Relaxed structures: TlCdSbCl6

One point defect at a time was put into TlCdSbCl6: Cl vacancy; H interstitial. The perfect cell has 27 atoms. Its lattice was held, and the atoms relaxed.

TlCdSbCl6 (P312), relaxed in PBEsol (VASP):
{"group": "P312", "cell": {"a": 6.832, "c": 6.85}, "sites": [["Cd", "1d", "1/3", "2/3", 0.5], ["Cl", "6l", 0.0033, 0.3704, 0.2793], ["Sb", "1f", "2/3", "1/3", 0.5], ["Tl", "1a", 0, 0, 0]]}

A neutral Cl vacancy in TlCdSbCl6 (P312), 27-atom cell, spin-polarized, relaxed in PBEsol (VASP):
26
Lattice="6.8324 0 6.8499 -3.4162 5.917 6.8499 -3.4162 -5.917 6.8499" pbc="T T T"
Cl -2.289 -3.746 4.919
Cl 1.167 -1.965 4.852
Cl 4.404 0.09 4.898
Cl -2.045 3.648 4.871
Cl 1.246 2.108 5.026
Tl -3.3 5.682 6.709
Tl -0.189 -0.071 6.918
Cl 2.568 -0.052 8.576
Cl 2.067 -3.692 8.686
Cl -1.607 -2.343 8.742
Cl 2.134 3.697 8.696
Cl -1.29 2.188 8.833
Cl -4.266 -0.079 8.949
Sb 3.545 1.905 9.979
Cd 3.35 -1.99 10.21
Sb -0.043 -3.983 10.259
Sb -3.44 2.049 10.346
Cd 0.079 3.884 10.343
Cd -3.226 -1.785 10.641
Cl 4.444 -0.075 11.554
Cl 1.183 -2.069 11.667
Cl 1.175 2.42 12.028
Cl -2.444 0.161 12.058
Tl 0.194 0.157 13.714
Cl 2.113 3.605 15.551
Cl -4.288 -0.102 15.657

A neutral Cl vacancy in TlCdSbCl6 (P312), 27-atom cell, spin-polarized, relaxed in r2SCAN (VASP):
26
Lattice="6.8886 0 6.9347 -3.4443 5.9657 6.9347 -3.4443 -5.9657 6.9347" pbc="T T T"
Cl 1.175 -1.939 4.903
Cl 4.456 0.144 4.918
Cl -2.049 3.674 4.907
Cl -2.318 -3.776 4.99
Cl 1.279 2.094 5.075
Tl -3.313 5.716 6.802
Tl -0.236 -0.088 7.009
Cl 2.609 -0.052 8.672
Cl 2.083 -3.712 8.798
Cl -1.703 -2.409 8.827
Cl 2.143 3.684 8.794
Cl -1.326 2.211 8.979
Cl -4.288 -0.035 9.1
Sb 3.599 1.905 10.039
Cd 3.368 -2.023 10.349
Sb -0.052 -4.02 10.373
Sb -3.464 2.076 10.503
Cd 0.081 3.917 10.484
Cd -3.24 -1.807 10.785
Cl 4.455 -0.078 11.678
Cl 1.164 -2.08 11.781
Cl -2.442 0.135 12.215
Cl 1.183 2.504 12.21
Tl 0.225 0.182 13.883
Cl 2.151 3.61 15.79
Cl -4.286 -0.111 15.852

A neutral H interstitial in TlCdSbCl6 (P312), 27-atom cell, spin-polarized, relaxed in PBEsol (VASP):
28
Lattice="6.8324 0 6.8499 -3.4162 5.917 6.8499 -3.4162 -5.917 6.8499" pbc="T T T"
Cl 0.956 2.192 4.896
Cl -2.37 -3.683 5.053
Cl 4.486 -0.328 5.098
Cl 1.711 -1.978 5.559
H 2.766 -1.198 5.832
Tl -3.258 5.579 6.922
Tl -0.565 0.169 7.097
Cl -3.642 -0.367 8.117
Cl 2.381 -0.114 8.544
Cl -1.473 2.483 8.808
Cl -1.023 -2.423 8.881
Cl 2.051 -3.978 9.06
Sb 3.461 1.917 9.868
Cd -3.399 -1.962 10.068
Cd 0.211 3.891 10.105
Cd 3.267 -1.966 10.23
Sb -3.711 1.934 10.365
Sb -0.049 -3.973 10.588
Cl 4.44 0.049 11.426
Cl 1.301 2.011 11.466
Cl -2.65 -0.028 11.707
Cl 1.188 -1.89 11.772
Tl 0.412 0.208 13.891
Cl -1.284 -2.181 15.233
Cl 2.26 -3.866 15.336
Cl 1.831 3.554 15.459
Cl -4.378 0.037 15.928
Cl 1.127 -2.031 18.127
